Computed properties of KPtS6I (P-31m)

This crystal was modelled from KNiS6I (P312; itself made from NaNiO6I by substitution) by replacing Ni by Pt, then rearranging the Pt and I atoms into a pattern of space group P-31m.

VASP relaxed the cell in PBEsol, with PBE PAW potentials (S, K_sv, I, Pt), a 450 eV cutoff, Gaussian smearing of 0.1 eV. A copy was also relaxed with the machine-learned potential PET-OMat-S.

Computing times, on virtual CPUs of a shared server
Method | k-points | One run
PBEsol (VASP) | 6×6×2 | 3.1 min on 4 CPUs
PET-OMat-S | n/a | under 1 s on 1 CPU
One run is the wall time to compute the 18-atom cell from scratch, at fixed geometry with those k-points, plus any analysis of its bands, orbitals and charges, which differs between methods.

A machine-learned potential finds that this structure, once disturbed, distorts and gains at least 311 meV per atom. The formation energy's elemental references include the I2 molecule and the S8 molecule.

data_KPtS6I
_symmetry_space_group_name_H-M 'P-31m'
_symmetry_Int_Tables_number 162
_cell_length_a 6.175
_cell_length_b 6.175
_cell_length_c 14.897
_cell_angle_alpha 90
_cell_angle_beta 90
_cell_angle_gamma 120
loop_
_atom_site_label
_atom_site_fract_x
_atom_site_fract_y
_atom_site_fract_z
S1 0 0.3843 0.0908
S2 0 0.3559 0.6066
K1 0 0 0.2367
Pt1 0.3333 0.6667 0
I1 0.3333 0.6667 0.5

K has 6 S at 3.21 to 3.22 Å; Pt has 6 S at 2.35 Å.

Formation energy (eV/atom): PBEsol gives 0.081, PET-OMat-S gives 0.121
Volume per atom (Å³): PBEsol gives 27.33, PET-OMat-S gives 28.83

It has no band gap in PBEsol.

At 0 K, PET-OMat-S finds it unstable, with imaginary vibration at the zone centre (down to 31i cm⁻¹). In PBEsol another ordering, of space group P312, lies 33 meV/atom lower.